Relaxed structures: Y2MnIr4Si3

In Y2MnIr4Si3, one Y atom in 8 was replaced by Sc, Zr or La. All runs used one cell of 40 atoms, in which the atoms and the lattice relaxed.

Y2MnIr4Si3 (P-4m2), spin-polarized, not the ground state, relaxed in r2SCAN:
{"group": "P-4m2", "cell": {"a": 4.064, "c": 10.187}, "sites": [["Ir", "1c", 0.5, 0.5, 0.5], ["Ir", "1d", 0, 0, 0.5], ["Ir", "2g", 0, 0.5, 0.8588], ["Mn", "1a", 0, 0, 0], ["Si", "1b", 0.5, 0.5, 0], ["Si", "2g", 0, 0.5, 0.6267], ["Y", "2g", 0, 0.5, 0.2532]]}

Y2MnIr4Si3 (P-4m2), spin-polarized, not the ground state, relaxed in PBEsol:
{"group": "P-4m2", "cell": {"a": 4.057, "c": 9.889}, "sites": [["Ir", "1c", 0.5, 0.5, 0.5], ["Ir", "1d", 0, 0, 0.5], ["Ir", "2g", 0, 0.5, 0.8688], ["Mn", "1a", 0, 0, 0], ["Si", "1b", 0.5, 0.5, 0], ["Si", "2g", 0, 0.5, 0.6306], ["Y", "2g", 0, 0.5, 0.2483]]}

Y2MnIr4Si3 (P-4m2), spin-polarized, not the ground state, relaxed in HSE06:
{"group": "P-4m2", "cell": {"a": 4.056, "c": 10.22}, "sites": [["Ir", "1c", 0.5, 0.5, 0.5], ["Ir", "1d", 0, 0, 0.5], ["Ir", "2g", 0, 0.5, 0.8558], ["Mn", "1a", 0, 0, 0], ["Si", "1b", 0.5, 0.5, 0], ["Si", "2g", 0, 0.5, 0.6255], ["Y", "2g", 0, 0.5, 0.2546]]}

Sc substituting for Y in Y2MnIr4Si3 (P-4m2), 1 in 8, spin-polarized, not the ground state, relaxed in r2SCAN:
40
Lattice="0 8.0879 0 -8.1123 0 0 4.0562 4.0439 10.1931" pbc="T T T"
Mn -4.056 0.011 0.028
Mn -4.056 4.033 0.028
Si -6.084 6.066 0.036
Si -2.028 6.066 0.036
Ir -6.117 3.999 1.446
Ir -1.995 3.999 1.446
Ir -6.117 8.133 1.446
Ir -1.995 8.133 1.446
Y -4.056 2.022 2.588
Y -4.056 6.066 2.563
Y 0 6.066 2.57
Sc 0 2.022 2.657
Si -6.098 4.031 3.797
Si -2.014 4.031 3.797
Si -6.098 8.1 3.797
Si -2.014 8.1 3.797
Ir -4.056 4.038 5.079
Ir 0 4.035 5.094
Ir -6.088 6.066 5.075
Ir -2.025 6.066 5.075
Ir -4.056 8.094 5.079
Ir 0 8.097 5.094
Ir -2.022 10.11 5.1
Ir 2.022 10.11 5.1
Si -4.056 6.066 6.35
Si 0 6.066 6.379
Si -4.056 10.11 6.399
Si 0 10.11 6.409
Y -2.024 4.042 7.608
Y 2.024 4.042 7.608
Y -2.024 8.09 7.608
Y 2.024 8.09 7.608
Ir -4.056 6.066 8.698
Ir 0 6.066 8.745
Ir -4.056 10.11 8.781
Ir 0 10.11 8.783
Mn -4.056 4.087 10.188
Si -2.045 6.066 10.168
Si 2.045 6.066 10.168
Mn -4.056 8.045 10.188

Sc substituting for Y in Y2MnIr4Si3 (P-4m2), 1 in 8, spin-polarized, not the ground state, relaxed in PBEsol:
40
Lattice="0 8.0868 0 -8.0967 0 0 4.0484 4.0434 9.8869" pbc="T T T"
Mn 0 0.021 0.002
Mn -4.048 4.039 0.016
Mn 0 4.022 0.002
Si -6.073 6.065 0.018
Si -2.024 6.065 0.018
Mn -4.048 8.091 0.016
Ir -6.09 4.024 1.306
Ir -2.006 4.024 1.306
Ir -6.09 8.107 1.306
Ir -2.006 8.107 1.306
Y -4.048 6.065 2.449
Y -4.048 2.022 2.456
Sc 0 2.022 2.467
Y 0 6.065 2.459
Si -6.084 4.031 3.646
Si -2.012 4.031 3.646
Si -6.084 8.099 3.646
Si -2.012 8.099 3.646
Ir -2.017 2.022 4.94
Ir 2.017 2.022 4.94
Ir -4.048 4.041 4.932
Ir 0 4.035 4.938
Ir -6.074 6.065 4.931
Ir -2.022 6.065 4.931
Ir -4.048 8.089 4.932
Ir 0 8.095 4.938
Si -4.048 6.065 6.215
Si 0 6.065 6.231
Si -4.048 10.108 6.237
Si 0 10.108 6.248
Y -2.022 4.041 7.428
Y 2.022 4.041 7.428
Y -2.022 8.089 7.428
Y 2.022 8.089 7.428
Ir -4.048 6.065 8.562
Ir 0 6.065 8.593
Ir -4.048 10.108 8.602
Ir 0 10.108 8.606
Si -2.039 6.065 9.884
Si 2.039 6.065 9.884

Sc substituting for Y in Y2MnIr4Si3 (P-4m2), 1 in 8, spin-polarized, not the ground state, relaxed in HSE06 (doubtful: the cells may differ in a second way, such as a distortion that only some of them made, so their differences needn't come from the stated change):
40
Lattice="0 7.9157 0 -8.1656 0 0 4.0828 3.9578 10.3423" pbc="T T T"
Mn -4.083 0.062 0.067
Mn -4.083 3.896 0.067
Si -6.129 5.937 0.124
Si -2.036 5.937 0.124
Ir -6.18 3.66 1.512
Ir -1.985 3.66 1.512
Ir -6.18 8.214 1.512
Ir -1.985 8.214 1.512
Y -4.083 5.937 2.586
Y 0 5.937 2.579
Y -4.083 1.979 2.771
Sc 0 1.979 2.877
Si -6.142 3.94 3.869
Si -2.023 3.94 3.869
Si -6.142 7.933 3.869
Si -2.023 7.933 3.869
Ir -4.083 3.943 5.143
Ir -6.127 5.937 5.118
Ir -2.038 5.937 5.118
Ir -4.083 7.93 5.143
Ir 0 3.939 5.164
Ir 0 7.934 5.164
Ir -2.036 9.895 5.221
Ir 2.036 9.895 5.221
Si -4.083 5.937 6.386
Si 0 5.937 6.418
Si -4.083 9.895 6.52
Si 0 9.895 6.539
Y -2.036 3.919 7.701
Y 2.036 3.919 7.701
Y -2.036 7.955 7.701
Y 2.036 7.955 7.701
Ir -4.083 5.937 8.7
Ir 0 5.937 8.752
Ir -4.083 9.895 8.92
Ir 0 9.895 8.944
Si -2.048 5.937 10.088
Si 2.048 5.937 10.088
Mn -4.083 4.036 10.339
Mn -4.083 7.837 10.339

Zr substituting for Y in Y2MnIr4Si3 (P-4m2), 1 in 8, spin-polarized, not the ground state, relaxed in r2SCAN:
40
Lattice="0 8.0903 0 -8.1085 0 0 4.0542 4.0451 10.1874" pbc="T T T"
Mn -4.054 4.047 0.043
Si -6.074 6.068 0.045
Si -2.034 6.068 0.045
Mn -4.054 8.088 0.043
Ir -6.129 3.988 1.448
Ir -1.98 3.988 1.448
Ir -6.129 8.148 1.448
Ir -1.98 8.148 1.448
Y -4.054 2.023 2.587
Zr 0 2.023 2.637
Y -4.054 6.068 2.561
Y 0 6.068 2.561
Si -6.1 4.033 3.793
Si -2.009 4.033 3.793
Si -6.1 8.103 3.793
Si -2.009 8.103 3.793
Ir -2.019 2.023 5.088
Ir 2.019 2.023 5.088
Ir -4.054 4.038 5.075
Ir 0 4.034 5.09
Ir -6.086 6.068 5.075
Ir -2.023 6.068 5.075
Ir -4.054 8.098 5.075
Ir 0 8.102 5.09
Si -4.054 6.068 6.343
Si 0 6.068 6.387
Si -4.054 10.113 6.398
Si 0 10.113 6.411
Y -2.018 4.035 7.603
Y 2.018 4.035 7.603
Y -2.018 8.101 7.603
Y 2.018 8.101 7.603
Ir -4.054 6.068 8.689
Ir 0 6.068 8.762
Ir -4.054 10.113 8.776
Ir 0 10.113 8.782
Mn -4.054 4.087 10.168
Si -2.052 6.068 10.158
Si 2.052 6.068 10.158
Mn -4.054 8.048 10.168

Zr substituting for Y in Y2MnIr4Si3 (P-4m2), 1 in 8, spin-polarized, not the ground state, relaxed in PBEsol:
40
Lattice="0 8.0849 0 -8.0999 0 0 4.05 4.0425 9.8724" pbc="T T T"
Mn 0 0.015 0.003
Mn -4.05 4.046 0.017
Mn 0 4.027 0.003
Si -6.071 6.064 0.025
Si -2.029 6.064 0.025
Mn -4.05 8.081 0.017
Ir -6.092 4.016 1.304
Ir -2.008 4.016 1.304
Ir -6.092 8.112 1.304
Ir -2.008 8.112 1.304
Y -4.05 2.021 2.447
Zr 0 2.021 2.447
Y -4.05 6.064 2.442
Y 0 6.064 2.452
Si -6.088 4.03 3.638
Si -2.012 4.03 3.638
Si -6.088 8.097 3.638
Si -2.012 8.097 3.638
Ir -2.016 2.021 4.924
Ir 2.016 2.021 4.924
Ir -4.05 4.04 4.928
Ir 0 4.031 4.924
Ir -6.077 6.064 4.926
Ir -2.023 6.064 4.926
Ir -4.05 8.088 4.928
Ir 0 8.096 4.924
Si -4.05 6.064 6.211
Si 0 6.064 6.23
Si -4.05 10.106 6.233
Si 0 10.106 6.241
Y -2.018 4.036 7.416
Y 2.018 4.036 7.416
Y -2.018 8.092 7.416
Y 2.018 8.092 7.416
Ir -4.05 6.064 8.556
Ir 0 6.064 8.594
Ir -4.05 10.106 8.597
Ir 0 10.106 8.598
Si -2.041 6.064 9.865
Si 2.041 6.064 9.865

Zr substituting for Y in Y2MnIr4Si3 (P-4m2), 1 in 8, spin-polarized, not the ground state, relaxed in HSE06 (doubtful: the cells may differ in a second way, such as a distortion that only some of them made, so their differences needn't come from the stated change):
40
Lattice="0 7.8896 0 -8.1712 0 0 4.0856 3.9448 10.3717" pbc="T T T"
Mn -4.086 0.068 0.084
Mn -4.086 3.876 0.084
Si -6.14 5.917 0.122
Si -2.031 5.917 0.122
Ir -6.207 3.616 1.523
Ir -1.964 3.616 1.523
Ir -6.207 8.219 1.523
Ir -1.964 8.219 1.523
Y -4.086 5.917 2.59
Y 0 5.917 2.585
Y -4.086 1.972 2.781
Zr 0 1.972 2.906
Si -6.149 3.925 3.88
Si -2.022 3.925 3.88
Si -6.149 7.91 3.88
Si -2.022 7.91 3.88
Ir -6.132 5.917 5.127
Ir -2.039 5.917 5.127
Ir -4.086 3.929 5.152
Ir 0 3.923 5.18
Ir -4.086 7.906 5.152
Ir 0 7.911 5.18
Ir -2.037 9.862 5.241
Ir 2.037 9.862 5.241
Si -4.086 5.917 6.396
Si 0 5.917 6.442
Si -4.086 9.862 6.546
Si 0 9.862 6.57
Y -2.031 3.901 7.719
Y 2.031 3.901 7.719
Y -2.031 7.933 7.719
Y 2.031 7.933 7.719
Ir -4.086 5.917 8.709
Ir 0 5.917 8.781
Ir -4.086 9.862 8.939
Ir 0 9.862 8.981
Si -2.054 5.917 10.097
Si 2.054 5.917 10.097
Mn -4.086 4.024 10.357
Mn -4.086 7.81 10.357

La substituting for Y in Y2MnIr4Si3 (P-4m2), 1 in 8, spin-polarized, not the ground state, relaxed in r2SCAN:
40
Lattice="0 8.1442 0 -8.1511 0 0 4.0755 4.0721 10.2107" pbc="T T T"
Ir -6.084 4.116 1.44
Ir -2.067 4.116 1.44
Ir -6.084 8.101 1.44
Ir -2.067 8.101 1.44
La 0 2.036 2.517
Y -4.076 2.036 2.584
Y -4.076 6.108 2.605
Y 0 6.108 2.602
Si -6.097 4.086 3.827
Si -2.054 4.086 3.827
Si -6.097 8.13 3.827
Si -2.054 8.13 3.827
Ir -6.106 2.036 5.106
Ir -2.045 2.036 5.106
Ir -4.076 4.079 5.126
Ir 0 4.081 5.11
Ir -2.042 6.108 5.128
Ir 2.042 6.108 5.128
Ir -4.076 8.137 5.126
Ir 0 8.135 5.11
Si -4.076 6.108 6.436
Si 0 6.108 6.404
Si -4.076 10.18 6.388
Si 0 10.18 6.383
Y -2.041 4.073 7.627
Y 2.041 4.073 7.627
Y -2.041 8.143 7.627
Y 2.041 8.143 7.627
Ir -4.076 10.18 8.739
Ir 0 10.18 8.743
Ir -4.076 6.108 8.817
Ir 0 6.108 8.766
Mn 0 4.065 10.191
Si -2.008 6.108 10.205
Si 2.008 6.108 10.205
Mn -4.076 8.19 10.207
Mn 0 8.151 10.191
Si -2.039 10.18 10.174
Si 2.039 10.18 10.174
Mn -4.076 12.171 10.207

La substituting for Y in Y2MnIr4Si3 (P-4m2), 1 in 8, spin-polarized, not the ground state, relaxed in PBEsol:
40
Lattice="0 8.136 0 -8.1311 0 0 4.0655 4.068 9.9045" pbc="T T T"
Ir -6.081 4.084 1.29
Ir -2.05 4.084 1.29
Ir -6.081 8.12 1.29
Ir -2.05 8.12 1.29
La 0 2.034 2.438
Y -4.066 2.034 2.462
Y -4.066 6.102 2.47
Y 0 6.102 2.454
Si -6.083 4.082 3.669
Si -2.048 4.082 3.669
Si -6.083 8.122 3.669
Si -2.048 8.122 3.669
Ir -4.066 4.07 4.967
Ir 0 4.078 4.959
Ir -2.035 6.102 4.965
Ir 2.035 6.102 4.965
Ir -4.066 8.134 4.967
Ir 0 8.126 4.959
Ir -6.089 10.17 4.96
Ir -2.042 10.17 4.96
Si 0 6.102 6.247
Si -4.066 10.17 6.248
Si 0 10.17 6.235
Si -4.066 6.102 6.263
Y -2.036 4.069 7.448
Y 2.036 4.069 7.448
Y -2.036 8.135 7.448
Y 2.036 8.135 7.448
Ir -4.066 6.102 8.626
Ir 0 6.102 8.595
Ir -4.066 10.17 8.598
Ir 0 10.17 8.592
Mn 0 4.066 9.891
Si -2.012 6.102 9.894
Si 2.012 6.102 9.894
Mn 0 8.138 9.891
Mn -4.066 8.155 9.897
Si -2.033 10.17 9.891
Si 2.033 10.17 9.891
Mn -4.066 12.185 9.897
